Relaxed structures: Bi2Se2Te

A second layer was laid on a sheet of Bi2Se2Te, in different stackings. The atoms and the in-plane lattice relaxed, and the threefold axis kept the layers from sliding.

A sheet of Bi2Se2Te, relaxed in PBE+D3(BJ) (Quantum ESPRESSO):
5
Lattice="4.1997 0 0 -2.0999 3.637 0 0 0 20.2509" pbc="T T F"
Se 0 2.425 6.466
Bi 2.1 1.212 8.003
Te 0 0 10.125
Bi 0 2.425 12.248
Se 2.1 1.212 13.785

A sheet of Bi2Se2Te, two layers, parallel, Se over Bi, relaxed in PBE+D3(BJ) (Quantum ESPRESSO):
10
Lattice="4.205 0 0 -2.1025 3.6416 0 0 0 30.6398" pbc="T T F"
Se 0 0 6.629
Bi 0 2.428 8.162
Te 2.103 1.214 10.285
Bi 0 0 12.398
Se 0 2.428 13.932
Se 0 0 16.708
Bi 0 2.428 18.242
Te 2.103 1.214 20.355
Bi 0 0 22.478
Se 0 2.428 24.011

A sheet of Bi2Se2Te, two layers, parallel, Se over Se, relaxed in PBE+D3(BJ) (Quantum ESPRESSO):
10
Lattice="4.197 0 0 -2.0985 3.6347 0 0 0 31.3398" pbc="T T F"
Se 0 0 6.605
Bi 0 2.423 8.142
Te 2.099 1.212 10.268
Bi 0 0 12.388
Se 0 2.423 13.93
Se 0 2.423 17.41
Bi 2.099 1.212 18.951
Te 0 0 21.072
Bi 0 2.423 23.197
Se 2.099 1.212 24.735

A sheet of Bi2Se2Te, two layers, parallel, Se over Te, relaxed in PBE+D3(BJ) (Quantum ESPRESSO):
10
Lattice="4.2125 0 0 -2.1063 3.6481 0 0 0 30.6398" pbc="T T F"
Se 0 0 6.831
Bi 0 2.432 8.357
Te 2.106 1.216 10.48
Bi 0 0 12.589
Se 0 2.432 14.126
Se 2.106 1.216 16.514
Bi 0 0 18.051
Te 0 2.432 20.16
Bi 2.106 1.216 22.283
Se 0 0 23.809

A sheet of Bi2Se2Te, two layers, turned 180°, Se over Bi, relaxed in PBE+D3(BJ) (Quantum ESPRESSO):
10
Lattice="4.206 0 0 -2.103 3.6425 0 0 0 30.6398" pbc="T T F"
Se 0 0 6.73
Bi 0 2.428 8.261
Te 2.103 1.214 10.385
Bi 0 0 12.498
Se 0 2.428 14.033
Se 0 0 16.603
Bi 2.103 1.214 18.139
Te 0 2.428 20.257
Bi 0 0 22.38
Se 2.103 1.214 23.913
